Computed properties of HfScAl3 (C2)

This crystal was derived from Zr2Al3 (Fdd2) by making a 4 + 4 superlattice of Zr and Hf (100) planes, then replacing Zr by Sc.

Method
r2SCAN: meta-GGA DFT (VASP), gave the structure
PBEsol: plane-wave DFT (VASP), relaxed for itself
PET-OMat-S: machine-learned potential, relaxed for itself

Computing times, on virtual CPUs of a shared AMD EPYC server
Method | k-points | One run
r2SCAN (VASP) | 6×6×4 | not given
r2SCAN (GPAW) | 6×6×4 | 33 min on 8 CPUs
PBEsol (VASP) | 6×6×4 | not given
PET-OMat-S | n/a | under 1 s on 1 CPU
One run is the wall time to compute the 20-atom cell from scratch, at fixed geometry with those k-points, plus any analysis of its bands, orbitals and charges, which differs between methods.

The density of states is a broadened average over interpolated bands, and can be 20% or more from the value at the Fermi level itself.

Structure
data_HfScAl3
_symmetry_space_group_name_H-M 'C2'
_symmetry_Int_Tables_number 5
_cell_length_a 13.886
_cell_length_b 5.549
_cell_length_c 9.604
_cell_angle_alpha 90
_cell_angle_beta 90.19
_cell_angle_gamma 90
loop_
_atom_site_label
_atom_site_fract_x
_atom_site_fract_y
_atom_site_fract_z
Al1 0.2512 0.1078 0.2414
Al2 0 0.3681 0
Al3 0 0.8545 0.5
Al4 0.1328 0.2399 0.8206
Al5 0.1342 0.7438 0.3156
Al6 0.1136 0.9936 0.0661
Al7 0.1156 0.493 0.5718
Hf1 0.4464 0.2477 0.1806
Sc1 0.0537 0.252 0.3176
Hf2 0.1969 0.5032 0.0658
Sc2 0.3023 0.4959 0.4279

Properties
Property | Method and value
Formation energy (eV/atom) | r2SCAN gives −0.456, PBEsol gives −0.415, PET-OMat-S gives −0.424
Volume per atom (Å³) | r2SCAN gives 18.50, PBEsol gives 18.26, PET-OMat-S gives 18.77
Bulk modulus (GPa) | PET-OMat-S gives 93
Density of states within 0.4 eV of E_F (states/eV per atom) | r2SCAN gives 0.61, PBEsol gives 0.66

It has no band gap in r2SCAN, and the states at the Fermi level are mainly Sc d and Hf d.

Stability
At 0 K, PET-OMat-S finds no imaginary vibration in a supercell of 80 atoms.